Relaxed structures: MgZn2S3

Films of MgZn2S3 with (100) faces were cut to different thicknesses. Each has the bulk's composition, and bare surfaces. Indices refer to the conventional cell of the ordered crystal (I-4m2). On the cubic axes of the simpler crystal in which Mg and Zn aren't told apart, (100) is of the type {110}. The in-plane lattice was held at the bulk's, and all atoms relaxed.

The (100) surface of MgZn2S3 (I-4m2), 3.8 Å film, relaxed in PBEsol (VASP):
12
Lattice="3.8483 0 0 0 16.4368 0 0 0 14.9239" pbc="T T F"
S 0 1.303 6.244
S 0 6.545 6.438
S 0 12.062 6.357
Mg 1.924 0.263 7.107
Zn 1.924 5.618 7.19
Zn 1.924 11.191 7.201
Zn 0 2.973 7.723
Zn 0 13.836 7.734
Mg 0 8.482 7.817
S 1.924 14.763 8.486
S 1.924 3.844 8.567
S 1.924 9.522 8.68

The (100) surface of MgZn2S3 (I-4m2), 5.8 Å film, relaxed in PBEsol (VASP):
18
Lattice="3.8483 0 0 0 16.4368 0 0 0 16.8478" pbc="T T F"
S 0 1.446 6.372
S 0 6.686 6.371
S 0 12.323 6.4
Mg 1.924 0.17 6.749
Zn 1.924 5.625 6.901
Zn 1.924 11.254 6.903
Zn 0 2.545 8.424
S 1.924 3.915 8.424
Mg 0 8.023 8.424
S 1.924 9.544 8.424
Zn 0 13.501 8.424
S 1.924 14.85 8.424
Zn 1.924 5.625 9.947
Zn 1.924 11.254 9.945
Mg 1.924 0.17 10.099
S 0 12.323 10.448
S 0 1.446 10.476
S 0 6.686 10.477

The (100) surface of MgZn2S3 (I-4m2), 7.7 Å film, relaxed in PBEsol (VASP):
24
Lattice="3.8483 0 0 0 16.4368 0 0 0 18.7717" pbc="T T F"
S 0 1.447 6.324
S 0 6.657 6.262
S 0 12.331 6.441
Mg 1.924 0.243 6.923
Zn 1.924 5.655 6.898
Zn 1.924 11.31 7.048
Mg 0 8.098 8.205
Zn 0 2.658 8.254
S 1.924 3.985 8.444
Zn 0 13.562 8.389
S 1.924 9.567 8.502
S 1.924 14.891 8.531
S 0 6.672 10.241
S 0 1.349 10.27
S 0 12.204 10.328
Zn 1.924 5.343 10.382
Zn 1.924 10.876 10.518
Mg 1.924 16.316 10.567
Zn 0 3.091 11.724
Mg 0 8.461 11.848
Zn 0 13.874 11.874
S 1.924 4.112 12.331
S 1.924 9.665 12.448
S 1.924 14.875 12.509
